NiCu2Al (P3m1)

The starting structure is that of Cu (P6_3/mmc), with 1/4 of the Cu replaced by Al and 1/4 of the Cu replaced by Ni in one ordered arrangement.

Method
Structure relaxed by PBE in the program VASP. Relaxed separately: the machine-learned potential MACE-MPA-0.

Computing times, on virtual CPUs of a shared server
Method | k-points | One run
PBE (VASP) | 16×16×5 | 86 s on 1 CPU
MACE-MPA-0 | n/a | under 1 s on 1 CPU
One run is the wall time to compute the 4-atom cell from scratch, at fixed geometry with those k-points, plus any analysis of its bands, orbitals and charges, which differs between methods.

The density of states is a broadened average over interpolated bands, and can be 20% or more from the value at the Fermi level itself. The properties listed below are for a state with no moment on Ni. The Fermi velocity is from interpolated bands, which at times puts it 10 to 20% too low.

Structure
The crystal is trigonal (P3m1). Its primitive cell in POSCAR format:
NiCu2Al
1.0
2.662 0 0
-1.331 2.3054 0
0 0 8.0927
Al Ni Cu
1 1 2
Direct
0 0 0.5091
0.6667 0.3333 0.7458
0 0 0.9955
0.3333 0.6667 0.2497

Properties
Property | PBE | MACE-MPA-0
Formation energy (eV/atom) | −0.116 | −0.109
Volume per atom (Å³) | 12.42 | 12.33
Bulk modulus (GPa) | 135 | 135
Density of states at E_F (states/eV per atom) | 0.47 | n/a
Shear modulus (GPa) | 54 | 52
Debye temperature from elasticity (K) | 397 | 391
Highest phonon at Γ (cm⁻¹) | 338 | 315
Mean Fermi velocity (10⁵ m/s) | 5.0 | n/a

It has no band gap in PBE. The force field EAM disagrees on the bulk modulus, giving 73 GPa.

Stability
At 0 K, PBE finds no imaginary vibration at the zone centre.